Relaxed structures: Hf6CuGa2

In Hf6CuGa2, one Ga atom in 6 was replaced by Si or Ge. All runs used one cell of 27 atoms, in which the atoms and the lattice relaxed.

Hf6CuGa2 (P-62m), relaxed in HSE06:
{"group": "P-62m", "cell": {"a": 7.771, "c": 3.384}, "sites": [["Cu", "1a", 0, 0, 0], ["Ga", "2d", "1/3", "2/3", 0.5], ["Hf", "3f", 0, 0.6006, 0], ["Hf", "3g", 0, 0.2607, 0.5]]}

Si substituting for Ga in Hf6CuGa2 (P-62m), 1 in 6, relaxed in r2SCAN:
{"group": "P-6", "cell": {"a": 7.674, "c": 10.201}, "sites": [["Cu", "1b", 0, 0, 0.5], ["Cu", "2g", 0, 0, 0.1664], ["Ga", "1c", "1/3", "2/3", 0], ["Ga", "2h", "1/3", "2/3", 0.3226], ["Ga", "2i", "2/3", "1/3", 0.3442], ["Hf", "3j", 0.2618, 0.0018, 0], ["Hf", "3k", 0.0096, 0.6042, 0.5], ["Hf", "6l", 0.0016, 0.2604, 0.3337], ["Hf", "6l", 0.4076, 0.3964, 0.1642], ["Si", "1e", "2/3", "1/3", 0]]}

Si substituting for Ga in Hf6CuGa2 (P-62m), 1 in 6, relaxed in PBEsol:
{"group": "P-6", "cell": {"a": 7.616, "c": 10.114}, "sites": [["Cu", "1b", 0, 0, 0.5], ["Cu", "2g", 0, 0, 0.1668], ["Ga", "1c", "1/3", "2/3", 0], ["Ga", "2h", "1/3", "2/3", 0.3227], ["Ga", "2i", "2/3", "1/3", 0.3428], ["Hf", "3j", 0.2633, 0.0014, 0], ["Hf", "3k", 0.0088, 0.604, 0.5], ["Hf", "6l", 0.0014, 0.2625, 0.334], ["Hf", "6l", 0.4071, 0.396, 0.164], ["Si", "1e", "2/3", "1/3", 0]]}

Si substituting for Ga in Hf6CuGa2 (P-62m), 1 in 6, relaxed in HSE06:
{"group": "P-6", "cell": {"a": 7.73, "c": 10.195}, "sites": [["Cu", "1b", 0, 0, 0.5], ["Cu", "2g", 0, 0, 0.1664], ["Ga", "1c", "1/3", "2/3", 0], ["Ga", "2h", "1/3", "2/3", 0.3212], ["Ga", "2i", "2/3", "1/3", 0.3461], ["Hf", "3j", 0.2626, 0.0022, 0], ["Hf", "3k", 0.0108, 0.6051, 0.5], ["Hf", "6l", 0.0021, 0.2607, 0.3338], ["Hf", "6l", 0.4077, 0.396, 0.1639], ["Si", "1e", "2/3", "1/3", 0]]}

Ge substituting for Ga in Hf6CuGa2 (P-62m), 1 in 6, relaxed in r2SCAN:
{"group": "P-6", "cell": {"a": 7.687, "c": 10.203}, "sites": [["Cu", "1b", 0, 0, 0.5], ["Cu", "2g", 0, 0, 0.1668], ["Ga", "1c", "1/3", "2/3", 0], ["Ga", "2h", "1/3", "2/3", 0.3262], ["Ga", "2i", "2/3", "1/3", 0.3435], ["Ge", "1e", "2/3", "1/3", 0], ["Hf", "3j", 0.0004, 0.2596, 0], ["Hf", "3k", 0.0079, 0.6039, 0.5], ["Hf", "6l", 0.0012, 0.2601, 0.3338], ["Hf", "6l", 0.4051, 0.3977, 0.1667]]}

Ge substituting for Ga in Hf6CuGa2 (P-62m), 1 in 6, relaxed in PBEsol:
{"group": "P-6", "cell": {"a": 7.628, "c": 10.118}, "sites": [["Cu", "1b", 0, 0, 0.5], ["Cu", "2g", 0, 0, 0.1671], ["Ga", "1c", "1/3", "2/3", 0], ["Ga", "2h", "1/3", "2/3", 0.3264], ["Ga", "2i", "2/3", "1/3", 0.3419], ["Ge", "1e", "2/3", "1/3", 0], ["Hf", "3j", 0.0005, 0.2614, 0], ["Hf", "3k", 0.0069, 0.6036, 0.5], ["Hf", "6l", 0.0011, 0.2623, 0.334], ["Hf", "6l", 0.4047, 0.3973, 0.1664]]}

Ge substituting for Ga in Hf6CuGa2 (P-62m), 1 in 6, relaxed in HSE06:
{"group": "P-6", "cell": {"a": 7.744, "c": 10.195}, "sites": [["Cu", "1b", 0, 0, 0.5], ["Cu", "2g", 0, 0, 0.1665], ["Ga", "1c", "1/3", "2/3", 0], ["Ga", "2h", "1/3", "2/3", 0.3254], ["Ga", "2i", "2/3", "1/3", 0.3449], ["Ge", "1e", "2/3", "1/3", 0], ["Hf", "3j", 0.2602, 0.0001, 0], ["Hf", "3k", 0.0087, 0.6046, 0.5], ["Hf", "6l", 0.0016, 0.2604, 0.3338], ["Hf", "6l", 0.405, 0.3973, 0.1666]]}
